Relaxed structures: Ti6AlSiC4

Biaxial strain was applied to Ti6AlSiC4 in the (0001) plane. Positive strain is tensile. Indices refer to the conventional cell of the ordered crystal (P-6m2). The atoms and the rest of the lattice relaxed, so that the only stress is the imposed one.

Ti6AlSiC4 (P-6m2), +1% biaxial strain in the (0001) plane, relaxed in PBEsol (Quantum ESPRESSO):
{"group": "P-6m2", "cell": {"a": 3.078, "c": 17.922}, "sites": [["Al", "1b", 0, 0, 0.5], ["C", "2h", "1/3", "2/3", 0.1732], ["C", "2i", "2/3", "1/3", 0.3149], ["Si", "1a", 0, 0, 0], ["Ti", "2g", 0, 0, 0.2433], ["Ti", "2h", "1/3", "2/3", 0.374], ["Ti", "2i", "2/3", "1/3", 0.1125]]}

Ti6AlSiC4 (P-6m2), +2% biaxial strain in the (0001) plane, relaxed in PBEsol (Quantum ESPRESSO):
{"group": "P-6m2", "cell": {"a": 3.108, "c": 17.829}, "sites": [["Al", "1b", 0, 0, 0.5], ["C", "2h", "1/3", "2/3", 0.173], ["C", "2i", "2/3", "1/3", 0.315], ["Si", "1a", 0, 0, 0], ["Ti", "2g", 0, 0, 0.2432], ["Ti", "2h", "1/3", "2/3", 0.3738], ["Ti", "2i", "2/3", "1/3", 0.1126]]}

Ti6AlSiC4 (P-6m2), +3% biaxial strain in the (0001) plane, relaxed in PBEsol (Quantum ESPRESSO):
{"group": "P-6m2", "cell": {"a": 3.139, "c": 17.736}, "sites": [["Al", "1b", 0, 0, 0.5], ["C", "2h", "1/3", "2/3", 0.1728], ["C", "2i", "2/3", "1/3", 0.315], ["Si", "1a", 0, 0, 0], ["Ti", "2g", 0, 0, 0.2431], ["Ti", "2h", "1/3", "2/3", 0.3736], ["Ti", "2i", "2/3", "1/3", 0.1126]]}

Ti6AlSiC4 (P-6m2), +3% biaxial strain in the (0001) plane, other dimensions held, relaxed in PBEsol (Quantum ESPRESSO):
{"group": "P-6m2", "cell": {"a": 3.139, "c": 18.016}, "sites": [["Al", "1b", 0, 0, 0.5], ["C", "2h", "1/3", "2/3", 0.1728], ["C", "2i", "2/3", "1/3", 0.3143], ["Si", "1a", 0, 0, 0], ["Ti", "2g", 0, 0, 0.2427], ["Ti", "2h", "1/3", "2/3", 0.3723], ["Ti", "2i", "2/3", "1/3", 0.1131]]}
